Crystal record: Ti2P2As3I3 (Cm)

The starting structure is that of MnPS3 (C2/m), with S replaced by equal parts of As and I and Mn replaced by Ti in one ordered arrangement.

How was it computed?
The geometry is from PBE+D3(BJ) (VASP, 450 eV cutoff) under symmetry constraints.

Computing times, on virtual CPUs of a shared server
Method | k-points | One run
PBE+D3(BJ) (VASP) | 6×6×5 | 2.6 min on 6 CPUs
One run is the wall time to compute the 10-atom cell from scratch, at fixed geometry with those k-points, plus any analysis of its bands, orbitals and charges, which differs between methods.

A machine-learned potential finds that this structure, once disturbed, distorts and gains at least 9 meV per atom. The density of states is a broadened average over interpolated bands, and can be 20% or more from the value at the Fermi level itself. The formation energy's elemental references include the I2 molecule and orthorhombic P.

Where are the atoms?
The crystal is monoclinic (Cm). Its primitive cell in extended XYZ format, in Å:
10
Lattice="-5.5512 -1.0221 3.2956 5.5512 -1.0221 3.2956 0 6.6423 -0.0044" pbc="T T T"
P 0 0.435 1.177
P 0 5.06 0.432
Ti 1.577 -0.685 2.807
Ti -1.577 -0.685 2.807
As -2.085 1.382 1.351
As 0 3.839 2.315
As 2.085 1.382 1.351
I -2.031 3.635 4.662
I 0 0.394 4.785
I 2.031 3.635 4.662

What does the calculation predict?
Property | PBE+D3(BJ)
Formation energy (eV/atom) | −0.348
Volume per atom (Å³) | 24.30
Density of states at E_F (states/eV per atom) | 0.41

It has no band gap in PBE+D3(BJ), and the states at the Fermi level are mainly Ti d and As p.